Relaxed structures: GeSi5

One point defect at a time was put into GeSi5: Ge vacancy; Si-on-Ge antisite. The perfect cell has 30 atoms. Its lattice was held, and the atoms relaxed.

A neutral Ge vacancy in GeSi5 (I-4m2), 30-atom cell, relaxed in PBEsol (GPAW):
{"group": "I-4", "cell": {"a": 8.666, "c": 16.417}, "sites": [["Ge", "8g", 0.1287, 0.3073, 0.9971], ["Si", "2d", 0, 0.5, 0.75], ["Si", "4e", 0, 0, 0.1661], ["Si", "4f", 0, 0.5, 0.0832], ["Si", "8g", 0.0748, 0.8531, 0.5842], ["Si", "8g", 0.0909, 0.7912, 0.9149], ["Si", "8g", 0.0923, 0.2957, 0.3341], ["Si", "8g", 0.0963, 0.2957, 0.6675], ["Si", "8g", 0.1057, 0.7959, 0.2465]]}

A neutral Ge vacancy in GeSi5 (I-4m2), 30-atom cell, relaxed in PBE (CP2K):
{"group": "I-4", "cell": {"a": 8.718, "c": 16.519}, "sites": [["Ge", "8g", 0.1268, 0.8072, 0.7474], ["Si", "2b", 0, 0, 0.5], ["Si", "4e", 0, 0, 0.1659], ["Si", "4f", 0, 0.5, 0.5837], ["Si", "8g", 0.076, 0.3502, 0.3363], ["Si", "8g", 0.0917, 0.2918, 0.6642], ["Si", "8g", 0.0923, 0.7964, 0.0834], ["Si", "8g", 0.0976, 0.7961, 0.4183], ["Si", "8g", 0.1053, 0.2959, 0.9964]]}

A neutral Si-on-Ge antisite in GeSi5 (I-4m2), 30-atom cell, relaxed in PBEsol (GPAW):
{"group": "I-4", "cell": {"a": 8.666, "c": 16.417}, "sites": [["Ge", "8g", 0.1013, 0.3, 0], ["Si", "2b", 0, 0, 0.5], ["Si", "2d", 0, 0.5, 0.75], ["Si", "4e", 0, 0, 0.1678], ["Si", "4f", 0, 0.5, 0.0856], ["Si", "8g", 0.0985, 0.8035, 0.5845], ["Si", "8g", 0.0992, 0.2994, 0.3327], ["Si", "8g", 0.0993, 0.7996, 0.9141], ["Si", "8g", 0.0995, 0.2995, 0.6674], ["Si", "8g", 0.1007, 0.7996, 0.2498]]}

A neutral Si-on-Ge antisite in GeSi5 (I-4m2), 30-atom cell, relaxed in PBE (CP2K):
{"group": "I-4", "cell": {"a": 8.718, "c": 16.519}, "sites": [["Ge", "8g", 0.1016, 0.8001, 0.75], ["Si", "2b", 0, 0, 0.5], ["Si", "2c", 0, 0.5, 0.25], ["Si", "4e", 0, 0, 0.164], ["Si", "4f", 0, 0.5, 0.5821], ["Si", "8g", 0.0982, 0.3041, 0.3347], ["Si", "8g", 0.0991, 0.7993, 0.0825], ["Si", "8g", 0.0991, 0.2995, 0.6638], ["Si", "8g", 0.0995, 0.7994, 0.4175], ["Si", "8g", 0.1008, 0.2996, 0.9997]]}
